Relaxed structures: Cd5S2Se2Te

Films of Cd5S2Se2Te with (010) faces were cut to different thicknesses. Each has the bulk's composition, and bare surfaces. Indices refer to the conventional cell of the ordered crystal (Cm). The in-plane lattice was held at the bulk's, and all atoms relaxed.

Cd5S2Se2Te (Cm), relaxed in PBEsol:
{"group": "Cm", "cell": {"a": 22.29, "b": 4.284, "c": 6.035, "beta": 105.66}, "sites": [["Cd", "2a", 0.0957, 0.5, 0.557], ["Cd", "2a", 0.2063, 0, 0.2016], ["Cd", "2a", 0.3034, 0.5, 0.8015], ["Cd", "2a", 0.4042, 0, 0.427], ["Cd", "2a", 0.4901, 0.5, 0.0102], ["S", "2a", 0.3995, 0.5, 0.651], ["S", "2a", 0.4942, 0, 0.2435], ["Se", "2a", 0.203, 0.5, 0.4514], ["Se", "2a", 0.3071, 0, 0.0583], ["Te", "2a", 0.0964, 0, 0.8485]]}

The (010) surface of Cd5S2Se2Te (Cm), 4.3 Å film, relaxed in HSE06:
20
Lattice="21.6948 0.0021 0 -0.0044 6.1003 0 0 0 15.1432" pbc="T T F"
Te 12.981 4.356 5.828
Se 17.464 4.344 6.182
S 8.589 4.33 6.46
Se 4.316 4.364 6.451
S 0.026 4.344 6.613
Cd 10.745 3.248 7.038
Cd 15.248 3.261 7.003
Cd 19.579 3.26 7.232
Cd 6.509 3.284 7.332
Cd 2.142 3.347 7.465
Cd 12.992 0.298 7.678
Cd 17.358 0.235 7.811
Cd 8.733 0.208 7.912
Cd 4.403 0.209 8.14
Cd 21.595 0.199 8.105
S 10.876 1.295 8.53
Se 15.165 1.315 8.692
S 19.439 1.281 8.683
Se 6.619 1.292 8.961
Te 2.135 1.304 9.315

The (010) surface of Cd5S2Se2Te (Cm), 4.3 Å film, relaxed in PBEsol:
20
Lattice="21.4615 -0.0001 0 -0.005 6.0347 0 0 0 15.1432" pbc="T T F"
Te 12.84 4.305 5.857
Se 17.276 4.292 6.18
Se 4.272 4.314 6.412
S 8.498 4.282 6.439
S 0.022 4.298 6.569
Cd 15.085 3.224 7.046
Cd 10.626 3.21 7.078
Cd 19.371 3.221 7.25
Cd 6.437 3.249 7.34
Cd 2.118 3.32 7.455
Cd 12.852 0.303 7.688
Cd 17.17 0.232 7.803
Cd 8.643 0.204 7.894
Cd 4.357 0.207 8.097
Cd 21.359 0.193 8.065
S 10.755 1.281 8.574
Se 15.005 1.297 8.731
S 19.231 1.264 8.704
Se 6.548 1.275 8.963
Te 2.112 1.288 9.287

The (010) surface of Cd5S2Se2Te (Cm), 4.3 Å film, relaxed in r2SCAN:
20
Lattice="21.6722 -0.0003 0 -0.0051 6.0846 0 0 0 15.1432" pbc="T T F"
Te 12.967 4.339 5.832
Se 17.443 4.324 6.18
Se 4.312 4.347 6.426
S 8.582 4.313 6.45
S 0.025 4.33 6.585
Cd 15.23 3.254 7.031
Cd 10.736 3.242 7.065
Cd 19.559 3.254 7.244
Cd 6.499 3.28 7.341
Cd 2.14 3.344 7.463
Cd 12.979 0.302 7.68
Cd 17.338 0.237 7.802
Cd 8.725 0.212 7.899
Cd 4.396 0.212 8.112
Cd 21.575 0.2 8.078
S 10.864 1.287 8.558
Se 15.15 1.304 8.717
S 19.42 1.271 8.693
Se 6.609 1.282 8.963
Te 2.134 1.297 9.311

The (010) surface of Cd5S2Se2Te (Cm), 6.4 Å film, relaxed in HSE06:
30
Lattice="21.6948 0.0021 0 -0.0044 6.1003 0 0 0 17.2851" pbc="T T F"
Te 12.955 4.584 6.141
Se 17.458 4.535 6.341
Se 4.386 4.618 6.276
S 8.66 4.472 6.49
S 21.612 4.532 6.452
Cd 2.127 3.481 6.797
Cd 10.719 3.168 6.914
Cd 19.588 3.192 6.926
Cd 6.52 3.296 6.878
Cd 15.268 3.266 6.864
S 10.796 1.33 8.643
Se 15.214 1.335 8.642
S 19.506 1.344 8.643
Te 2.137 1.387 8.643
Se 6.582 1.35 8.643
Cd 8.74 5.843 8.642
Cd 21.529 5.844 8.643
Cd 4.436 5.852 8.642
Cd 17.423 5.884 8.643
Cd 12.937 5.953 8.643
Cd 10.718 3.169 10.37
Cd 19.588 3.192 10.359
Cd 6.519 3.296 10.408
Cd 15.269 3.266 10.421
Cd 2.127 3.481 10.488
S 8.659 4.473 10.795
S 21.612 4.532 10.833
Se 17.458 4.535 10.944
Se 4.386 4.619 11.008
Te 12.955 4.583 11.144

The (010) surface of Cd5S2Se2Te (Cm), 6.4 Å film, relaxed in PBEsol:
30
Lattice="21.4615 -0.0001 0 -0.005 6.0347 0 0 0 17.2851" pbc="T T F"
Te 12.815 4.542 6.15
Se 17.273 4.494 6.34
Se 4.339 4.581 6.276
S 21.375 4.496 6.447
S 8.567 4.439 6.484
Cd 15.104 3.244 6.919
Cd 6.447 3.275 6.933
Cd 2.103 3.459 6.853
Cd 10.603 3.147 6.966
Cd 19.379 3.166 6.981
Te 2.114 1.35 8.642
Se 6.515 1.312 8.642
S 10.683 1.294 8.642
Se 15.048 1.294 8.643
S 19.292 1.303 8.643
Cd 4.389 5.756 8.642
Cd 8.653 5.754 8.642
Cd 17.232 5.787 8.643
Cd 21.292 5.751 8.643
Cd 12.795 5.859 8.643
Cd 10.602 3.148 10.318
Cd 19.379 3.166 10.306
Cd 15.104 3.244 10.366
Cd 6.447 3.275 10.352
Cd 2.103 3.459 10.431
S 8.566 4.439 10.801
S 21.376 4.496 10.839
Se 17.273 4.494 10.946
Se 4.339 4.582 11.009
Te 12.814 4.541 11.135

The (010) surface of Cd5S2Se2Te (Cm), 6.4 Å film, relaxed in r2SCAN:
30
Lattice="21.6722 -0.0003 0 -0.0051 6.0846 0 0 0 17.2851" pbc="T T F"
Te 12.941 4.574 6.131
Se 17.439 4.524 6.334
Se 4.384 4.611 6.268
S 21.585 4.527 6.441
S 8.651 4.465 6.479
Cd 2.124 3.489 6.819
Cd 10.709 3.166 6.934
Cd 19.567 3.189 6.946
Cd 6.511 3.295 6.899
Cd 15.251 3.265 6.886
Se 6.58 1.333 8.642
S 10.788 1.313 8.642
Se 15.196 1.317 8.643
S 19.48 1.326 8.643
Te 2.135 1.375 8.643
Cd 4.434 5.819 8.642
Cd 8.736 5.812 8.642
Cd 17.4 5.85 8.643
Cd 21.5 5.814 8.643
Cd 12.924 5.916 8.643
Cd 19.567 3.189 10.339
Cd 10.709 3.166 10.351
Cd 6.511 3.294 10.385
Cd 15.251 3.265 10.4
Cd 2.125 3.489 10.466
S 8.651 4.465 10.805
S 21.586 4.527 10.845
Se 17.439 4.524 10.952
Se 4.384 4.612 11.017
Te 12.941 4.574 11.154

The (010) surface of Cd5S2Se2Te (Cm), 8.6 Å film, relaxed in HSE06:
40
Lattice="21.6948 0.0021 0 -0.0044 6.1003 0 0 0 19.4271" pbc="T T F"
Te 12.94 4.553 5.953
Se 17.494 4.519 6.243
Se 4.386 4.584 6.279
S 8.634 4.476 6.475
S 21.617 4.519 6.487
Cd 15.265 3.373 6.891
Cd 6.514 3.325 7.045
Cd 10.727 3.254 6.992
Cd 2.132 3.508 6.954
Cd 19.584 3.23 7.08
Cd 12.941 0.025 8.281
Cd 17.42 6.012 8.4
Cd 4.437 5.939 8.53
Cd 8.738 5.937 8.506
Se 15.219 1.413 8.615
Cd 21.531 5.907 8.574
S 10.786 1.394 8.662
Te 2.132 1.431 8.791
Se 6.586 1.396 8.788
S 19.511 1.382 8.751
Se 17.432 4.447 10.639
Te 12.977 4.482 10.636
S 8.661 4.431 10.676
S 21.631 4.446 10.766
Se 4.369 4.462 10.813
Cd 10.686 2.856 10.853
Cd 15.286 2.89 10.897
Cd 19.587 2.888 10.922
Cd 6.574 2.96 11.027
Cd 2.092 3.075 11.146
Cd 8.739 0.179 12.347
Cd 21.576 0.205 12.435
Cd 17.364 0.276 12.382
Cd 4.419 0.322 12.536
Cd 12.981 0.459 12.474
S 10.771 1.468 12.94
S 19.484 1.426 12.952
Se 15.235 1.535 13.148
Se 6.649 1.468 13.184
Te 2.095 1.502 13.474

The (010) surface of Cd5S2Se2Te (Cm), 8.6 Å film, relaxed in PBEsol:
40
Lattice="21.4615 -0.0001 0 -0.005 6.0347 0 0 0 19.4271" pbc="T T F"
Te 12.799 4.502 5.976
Se 4.339 4.538 6.283
Se 17.313 4.471 6.253
S 8.54 4.435 6.476
S 21.38 4.479 6.49
Cd 15.101 3.359 6.962
Cd 2.108 3.491 7.021
Cd 10.611 3.238 7.063
Cd 6.442 3.307 7.114
Cd 19.375 3.21 7.155
Cd 12.801 0.013 8.288
Cd 17.228 5.932 8.405
Cd 4.39 5.859 8.529
Cd 8.648 5.858 8.509
Se 15.053 1.386 8.64
Cd 21.297 5.829 8.58
S 10.671 1.367 8.687
Te 2.11 1.406 8.812
Se 6.518 1.367 8.812
S 19.297 1.351 8.779
S 8.564 4.369 10.648
Te 12.838 4.423 10.615
Se 17.246 4.384 10.615
S 21.399 4.384 10.74
Cd 10.568 2.811 10.847
Se 4.32 4.404 10.787
Cd 15.122 2.841 10.898
Cd 19.381 2.84 10.918
Cd 6.5 2.915 11.022
Cd 2.068 3.031 11.139
Cd 8.646 0.192 12.272
Cd 17.174 0.29 12.313
Cd 21.344 0.22 12.365
Cd 12.84 0.474 12.407
Cd 4.373 0.342 12.465
S 10.651 1.462 12.937
S 19.272 1.417 12.951
Se 15.072 1.521 13.144
Se 6.585 1.454 13.174
Te 2.07 1.485 13.451

The (010) surface of Cd5S2Se2Te (Cm), 8.6 Å film, relaxed in r2SCAN:
40
Lattice="21.6722 -0.0003 0 -0.0051 6.0846 0 0 0 19.4271" pbc="T T F"
Te 12.927 4.54 5.943
Se 17.478 4.504 6.235
Se 4.384 4.572 6.268
S 8.624 4.464 6.461
S 21.589 4.509 6.474
Cd 15.247 3.38 6.921
Cd 10.719 3.259 7.02
Cd 2.129 3.519 6.98
Cd 19.561 3.23 7.112
Cd 6.506 3.327 7.076
Cd 12.929 0.017 8.276
Cd 17.399 5.986 8.394
Cd 4.435 5.913 8.524
Cd 8.732 5.912 8.499
Se 15.203 1.401 8.623
Cd 21.503 5.881 8.571
S 10.776 1.383 8.671
Te 2.13 1.421 8.794
Se 6.583 1.382 8.8
S 19.487 1.368 8.766
Se 17.417 4.424 10.628
Te 12.963 4.463 10.633
S 8.648 4.411 10.662
Se 4.364 4.443 10.804
S 21.609 4.425 10.756
Cd 10.67 2.839 10.856
Cd 15.273 2.871 10.903
Cd 19.57 2.87 10.929
Cd 6.565 2.944 11.033
Cd 2.09 3.059 11.151
Cd 8.727 0.188 12.315
Cd 21.557 0.216 12.407
Cd 17.344 0.285 12.351
Cd 12.968 0.477 12.447
Cd 4.413 0.338 12.506
S 19.462 1.422 12.966
S 10.756 1.467 12.953
Se 6.644 1.462 13.192
Se 15.222 1.53 13.159
Te 2.093 1.498 13.484
